Hexagonal Ru2GeO from first principles

This crystal was modelled from Ru2CO (P-6m2; itself made from MoN by substitution) by replacing C by Ge.

How was it computed?
We optimised the atoms and lattice with plane-wave PBEsol in Quantum ESPRESSO, keeping the symmetry. For comparison we relaxed it with the machine-learned potential MACE-MPA-0.

Computing times, on virtual CPUs of a shared server
Method | k-points | One run
PBEsol (Quantum ESPRESSO) | 15×15×3 | 1.8 min on 6 CPUs
r2SCAN+rVV10 (VASP) | 15×15×3 | not given
MACE-MPA-0 | n/a | under 1 s on 1 CPU
One run is the wall time to compute the 8-atom cell from scratch, at fixed geometry with those k-points, plus any analysis of its bands, orbitals and charges, which differs between methods.

A machine-learned potential finds that this structure, once disturbed, distorts and gains at least 207 meV per atom. The density of states is a broadened average over interpolated bands, and can be 20% or more from the value at the Fermi level itself.

Where are the atoms?
The crystal is hexagonal (P-6m2). Its primitive cell in POSCAR format:
Ru2GeO
1.0
2.8541 0 0
-1.4271 2.4718 0
0 0 13.8273
Ge O Ru
2 2 4
Direct
0.3333 0.6667 0.3606
0.3333 0.6667 0.6394
0 0 0.1031
0 0 0.8969
0.6667 0.3333 0
0.6667 0.3333 0.5
0.6667 0.3333 0.2295
0.6667 0.3333 0.7705

What does the calculation predict?
Property | PBEsol | MACE-MPA-0
Formation energy (eV/atom) | −0.022 | −0.118
Volume per atom (Å³) | 12.19 | 12.79
Density of states at E_F (states/eV per atom) | 1.04 | n/a

It has no band gap in PBEsol, and the states at the Fermi level are mainly Ru d.

What is known of its stability?
At 0 K, MACE-MPA-0 finds it unstable, with imaginary vibration at the zone centre (down to 75i cm⁻¹).